Relaxed structures: In7GaTeSe7

Shear strain was applied to In7GaTeSe7 between [11-20] and [1-100]. The strain is the decrease of the right angle between them, in hundredths of a radian. Indices refer to the conventional cell of the ordered crystal (P3m1). Only the atoms relaxed in the strained cells.

In7GaTeSe7 (P3m1), relaxed in rev-vdW-DF2 (VASP):
{"group": "P3m1", "cell": {"a": 4.063, "c": 33.513}, "sites": [["Ga", "1b", "1/3", "2/3", 0.4533], ["In", "1a", 0, 0, 0.2092], ["In", "1a", 0, 0, 0.2929], ["In", "1a", 0, 0, 0.7097], ["In", "1a", 0, 0, 0.7934], ["In", "1b", "1/3", "2/3", 0.0432], ["In", "1b", "1/3", "2/3", 0.5318], ["In", "1b", "1/3", "2/3", 0.9595], ["Se", "1b", "1/3", "2/3", 0.1708], ["Se", "1b", "1/3", "2/3", 0.3312], ["Se", "1b", "1/3", "2/3", 0.6712], ["Se", "1b", "1/3", "2/3", 0.8317], ["Se", "1c", "2/3", "1/3", 0.0815], ["Se", "1c", "2/3", "1/3", 0.4215], ["Se", "1c", "2/3", "1/3", 0.9211], ["Te", "1c", "2/3", "1/3", 0.578]]}

In7GaTeSe7 (P3m1), +1.5% shear strain between [11-20] and [1-100], relaxed in rev-vdW-DF2 (VASP):
16
Lattice="2.0578 3.5337 0 2.005 -3.5032 0 0 0 -33.5084" pbc="T T T"
In 2.027 -1.158 -32.15
Se 2.058 1.188 -30.863
Se 2.018 -1.157 -27.871
In 4.046 0.031 -26.589
In 4.046 0.031 -23.782
Se 2.019 -1.157 -22.493
Te 2.056 1.188 -19.368
In 2.021 -1.158 -17.819
Ga 2.035 -1.157 -15.188
Se 2.058 1.188 -14.122
Se 2.018 -1.158 -11.097
In 4.045 0.031 -9.814
In 4.044 0.031 -7.008
Se 2.017 -1.158 -5.723
Se 2.058 1.188 -2.732
In 2.027 -1.158 -1.448

In7GaTeSe7 (P3m1), +3% shear strain between [11-20] and [1-100], relaxed in rev-vdW-DF2 (VASP):
16
Lattice="2.0842 3.5489 0 1.9786 -3.488 0 0 0 -33.5084" pbc="T T T"
In 2.036 -1.145 -32.151
Se 2.098 1.2 -30.864
Se 1.992 -1.142 -27.876
In 4.015 0.062 -26.594
In 4.016 0.062 -23.787
Se 1.993 -1.142 -22.497
Te 2.095 1.205 -19.369
In 2.023 -1.14 -17.814
Ga 2.052 -1.14 -15.182
Se 2.098 1.204 -14.117
Se 1.99 -1.142 -11.095
In 4.012 0.062 -9.811
In 4.013 0.062 -7.005
Se 1.99 -1.142 -5.721
Se 2.098 1.2 -2.733
In 2.036 -1.145 -1.449

In7GaTeSe7 (P3m1), +4.5% shear strain between [11-20] and [1-100], relaxed in rev-vdW-DF2 (VASP):
16
Lattice="2.1105 3.5642 0 1.9522 -3.4727 0 0 0 -33.5084" pbc="T T T"
In 2.046 -1.132 -32.151
Se 2.138 1.213 -30.865
Se 1.966 -1.122 -27.877
In 3.985 0.097 -26.596
In 3.986 0.096 -23.788
Se 1.967 -1.123 -22.498
Te 2.134 1.213 -19.369
In 2.027 -1.133 -17.811
Ga 2.069 -1.132 -15.179
Se 2.138 1.211 -14.116
Se 1.961 -1.122 -11.095
In 3.98 0.098 -9.812
In 3.98 0.098 -7.005
Se 1.962 -1.121 -5.722
Se 2.137 1.213 -2.734
In 2.045 -1.132 -1.45
